Relaxed structures: Ga4B2N3P3

Hydrostatic pressure was applied to Ga4B2N3P3. The atoms and the lattice relaxed at each pressure.

Ga4B2N3P3 (P3m1), unstable to distortion according to a learned potential, relaxed in rev-vdW-DF2 (VASP):
{"group": "P3m1", "cell": {"a": 3.092, "c": 19.377}, "sites": [["B", "1b", "1/3", "2/3", 0.4006], ["B", "1c", "2/3", "1/3", 0.5114], ["Ga", "1b", "1/3", "2/3", 0.0033], ["Ga", "1b", "1/3", "2/3", 0.6268], ["Ga", "1c", "2/3", "1/3", 0.2425], ["Ga", "1c", "2/3", "1/3", 0.7649], ["N", "1b", "1/3", "2/3", 0.4824], ["N", "1b", "1/3", "2/3", 0.7256], ["N", "1c", "2/3", "1/3", 0.5886], ["P", "1b", "1/3", "2/3", 0.1647], ["P", "1c", "2/3", "1/3", 0.3625], ["P", "1c", "2/3", "1/3", 0.8867]]}

Ga4B2N3P3 (P3m1), at 1.5 GPa, relaxed in rev-vdW-DF2 (VASP):
{"group": "P3m1", "cell": {"a": 3.074, "c": 19.237}, "sites": [["B", "1b", "1/3", "2/3", 0.3998], ["B", "1c", "2/3", "1/3", 0.5111], ["Ga", "1b", "1/3", "2/3", 0.0054], ["Ga", "1b", "1/3", "2/3", 0.6274], ["Ga", "1c", "2/3", "1/3", 0.2409], ["Ga", "1c", "2/3", "1/3", 0.7665], ["N", "1b", "1/3", "2/3", 0.482], ["N", "1b", "1/3", "2/3", 0.7266], ["N", "1c", "2/3", "1/3", 0.5887], ["P", "1b", "1/3", "2/3", 0.1617], ["P", "1c", "2/3", "1/3", 0.3614], ["P", "1c", "2/3", "1/3", 0.8886]]}

Ga4B2N3P3 (P3m1), at 6 GPa, relaxed in rev-vdW-DF2 (VASP):
{"group": "P3m1", "cell": {"a": 3.018, "c": 18.984}, "sites": [["B", "1b", "1/3", "2/3", 0.3988], ["B", "1c", "2/3", "1/3", 0.5105], ["Ga", "1b", "1/3", "2/3", 0.0091], ["Ga", "1b", "1/3", "2/3", 0.6291], ["Ga", "1c", "2/3", "1/3", 0.2383], ["Ga", "1c", "2/3", "1/3", 0.7699], ["N", "1b", "1/3", "2/3", 0.4816], ["N", "1b", "1/3", "2/3", 0.7287], ["N", "1c", "2/3", "1/3", 0.5889], ["P", "1b", "1/3", "2/3", 0.1534], ["P", "1c", "2/3", "1/3", 0.3593], ["P", "1c", "2/3", "1/3", 0.8923]]}
